Relaxed structures: Cd2NF

Films of Cd2NF with (11-20) faces were cut to different thicknesses. Each has the bulk's composition, and bare surfaces. Indices refer to the conventional cell of the ordered crystal (R-3m). On the cubic axes of the simpler crystal in which N and F aren't told apart, (11-20) is of the type {110}. The in-plane lattice was held at the bulk's, and all atoms relaxed.

The (11-20) surface of Cd2NF (R-3m), 3.5 Å film, relaxed in PBEsol (Quantum ESPRESSO):
8
Lattice="5.8923 0.0028 0 -2.0282 5.6294 0 0 0 14.7296" pbc="T T F"
Cd 1.143 1.263 6.644
F -1.014 2.815 6.55
Cd 2.721 4.369 6.644
N 2.946 0.001 6.782
N 1.932 2.816 7.948
Cd 3.735 1.554 8.086
Cd 0.129 4.078 8.086
F 0 0 8.179

The (11-20) surface of Cd2NF (R-3m), 5.2 Å film, relaxed in PBEsol (Quantum ESPRESSO):
12
Lattice="5.8923 0.0028 0 -2.0282 5.6294 0 0 0 16.4591" pbc="T T F"
N 2.946 0.001 6.641
Cd 1.294 1.389 6.558
Cd 2.57 4.243 6.558
F -1.014 2.815 6.725
F 0 0 8.23
Cd 3.839 1.4 8.23
N 1.932 2.816 8.23
Cd 0.025 4.232 8.23
F -1.014 2.815 9.735
N 2.946 0.001 9.819
Cd 1.294 1.389 9.901
Cd 2.57 4.243 9.901

The (11-20) surface of Cd2NF (R-3m), 6.9 Å film, relaxed in PBEsol (Quantum ESPRESSO):
16
Lattice="5.8923 0.0028 0 -2.0282 5.6294 0 0 0 18.1887" pbc="T T F"
Cd 1.275 1.378 6.558
Cd 2.589 4.254 6.558
N 2.946 0.001 6.656
F -1.014 2.815 6.814
Cd 3.765 1.379 8.22
N 1.932 2.816 8.162
Cd 0.099 4.253 8.22
F 0 0 8.258
F -1.014 2.815 9.93
N 2.946 0.001 10.027
Cd 1.113 1.438 9.969
Cd 2.751 4.194 9.969
F 0 0 11.375
N 1.932 2.816 11.532
Cd 3.603 1.439 11.63
Cd 0.261 4.193 11.63
